Relaxed structures: Mg2Ga

In Mg2Ga, one Ga atom in 18 (9-fold site) was replaced by Si or Ge. All runs used one cell of 54 atoms, in which the atoms and the lattice relaxed.

Si substituting for Ga (9-fold site) in Mg2Ga (P31c), 1 in 18, relaxed in PBEsol (doubtful: the cells may differ in a second way, such as a distortion that only some of them made, so their differences needn't come from the stated change):
{"group": "R3", "cell": {"a": 13.464, "c": 20.226}, "sites": [["Ga", "3a", 0, 0, 0.2553], ["Ga", "3a", 0, 0, 0.4139], ["Ga", "3a", 0, 0, 0.5826], ["Ga", "3a", 0, 0, 0.7528], ["Ga", "3a", 0, 0, 0.9119], ["Ga", "9b", 0.0007, 0.6683, 0.1685], ["Ga", "9b", 0.0007, 0.3323, 0.1652], ["Ga", "9b", 0.0017, 0.6674, 0.6651], ["Ga", "9b", 0.0018, 0.3344, 0.6683], ["Mg", "9b", 0.0917, 0.1834, 0.1682], ["Mg", "9b", 0.0918, 0.1837, 0.9984], ["Mg", "9b", 0.0928, 0.1857, 0.6671], ["Mg", "9b", 0.093, 0.1861, 0.4986], ["Mg", "9b", 0.0955, 0.1912, 0.833], ["Mg", "9b", 0.0956, 0.1913, 0.3345], ["Mg", "9b", 0.2039, 0.7929, 0.083], ["Mg", "9b", 0.2047, 0.4124, 0.5825], ["Mg", "9b", 0.2053, 0.4135, 0.9181], ["Mg", "9b", 0.2056, 0.4141, 0.2494], ["Mg", "9b", 0.2056, 0.7912, 0.7496], ["Mg", "9b", 0.2057, 0.7914, 0.4174], ["Si", "3a", 0, 0, 0.0832]]}

Si substituting for Ga (9-fold site) in Mg2Ga (P31c), 1 in 18, relaxed in r2SCAN (doubtful: the cells may differ in a second way, such as a distortion that only some of them made, so their differences needn't come from the stated change):
{"group": "R3", "cell": {"a": 13.414, "c": 20.414}, "sites": [["Ga", "3a", 0, 0, 0.2579], ["Ga", "3a", 0, 0, 0.412], ["Ga", "3a", 0, 0, 0.5828], ["Ga", "3a", 0, 0, 0.7546], ["Ga", "3a", 0, 0, 0.9092], ["Ga", "9b", 0.0007, 0.6655, 0.8446], ["Ga", "9b", 0.0013, 0.3361, 0.8221], ["Ga", "9b", 0.0019, 0.6677, 0.6557], ["Ga", "9b", 0.003, 0.3348, 0.678], ["Mg", "9b", 0.09, 0.9096, 0.1692], ["Mg", "9b", 0.0901, 0.1802, 0.9974], ["Mg", "9b", 0.0915, 0.1831, 0.4979], ["Mg", "9b", 0.0915, 0.9083, 0.6677], ["Mg", "9b", 0.0958, 0.1919, 0.8328], ["Mg", "9b", 0.0958, 0.192, 0.3348], ["Mg", "9b", 0.1926, 0.7851, 0.0827], ["Mg", "9b", 0.1934, 0.4089, 0.5819], ["Mg", "9b", 0.1948, 0.4111, 0.9188], ["Mg", "9b", 0.1952, 0.7825, 0.7493], ["Mg", "9b", 0.1955, 0.4125, 0.2492], ["Mg", "9b", 0.1958, 0.7836, 0.418], ["Si", "3a", 0, 0, 0.0833]]}

Ge substituting for Ga (9-fold site) in Mg2Ga (P31c), 1 in 18, relaxed in PBEsol (doubtful: the cells may differ in a second way, such as a distortion that only some of them made, so their differences needn't come from the stated change):
{"group": "R3", "cell": {"a": 13.473, "c": 20.242}, "sites": [["Ga", "3a", 0, 0, 0.2553], ["Ga", "3a", 0, 0, 0.4142], ["Ga", "3a", 0, 0, 0.5824], ["Ga", "3a", 0, 0, 0.7525], ["Ga", "3a", 0, 0, 0.912], ["Ga", "9b", 0.0006, 0.6681, 0.1679], ["Ga", "9b", 0.0006, 0.3325, 0.1657], ["Ga", "9b", 0.0015, 0.6674, 0.6658], ["Ga", "9b", 0.0016, 0.3341, 0.6679], ["Ge", "3a", 0, 0, 0.0831], ["Mg", "9b", 0.0922, 0.9077, 0.1687], ["Mg", "9b", 0.0925, 0.9075, 0.9978], ["Mg", "9b", 0.0928, 0.1855, 0.6669], ["Mg", "9b", 0.0932, 0.1864, 0.4986], ["Mg", "9b", 0.0953, 0.1908, 0.833], ["Mg", "9b", 0.0955, 0.1911, 0.3346], ["Mg", "9b", 0.2046, 0.7933, 0.0831], ["Mg", "9b", 0.2052, 0.4123, 0.5825], ["Mg", "9b", 0.2054, 0.7925, 0.7495], ["Mg", "9b", 0.2059, 0.4137, 0.918], ["Mg", "9b", 0.2062, 0.4143, 0.2495], ["Mg", "9b", 0.2063, 0.7918, 0.4173]]}

Ge substituting for Ga (9-fold site) in Mg2Ga (P31c), 1 in 18, relaxed in r2SCAN (doubtful: the cells may differ in a second way, such as a distortion that only some of them made, so their differences needn't come from the stated change):
{"group": "R3", "cell": {"a": 13.443, "c": 20.382}, "sites": [["Ga", "3a", 0, 0, 0.2563], ["Ga", "3a", 0, 0, 0.4136], ["Ga", "3a", 0, 0, 0.5826], ["Ga", "3a", 0, 0, 0.7531], ["Ga", "3a", 0, 0, 0.911], ["Ga", "9b", 0.0007, 0.6683, 0.168], ["Ga", "9b", 0.0008, 0.3324, 0.1654], ["Ga", "9b", 0.0017, 0.6676, 0.6656], ["Ga", "9b", 0.0019, 0.3343, 0.6681], ["Ge", "3a", 0, 0, 0.0833], ["Mg", "9b", 0.0915, 0.9084, 0.1691], ["Mg", "9b", 0.0916, 0.9084, 0.9975], ["Mg", "9b", 0.0922, 0.9077, 0.6672], ["Mg", "9b", 0.0925, 0.185, 0.4984], ["Mg", "9b", 0.0953, 0.1907, 0.8329], ["Mg", "9b", 0.0955, 0.1911, 0.3347], ["Mg", "9b", 0.2038, 0.7937, 0.0829], ["Mg", "9b", 0.2043, 0.411, 0.5822], ["Mg", "9b", 0.2048, 0.7926, 0.7495], ["Mg", "9b", 0.2052, 0.4128, 0.9183], ["Mg", "9b", 0.2056, 0.4137, 0.2495], ["Mg", "9b", 0.2057, 0.792, 0.4175]]}
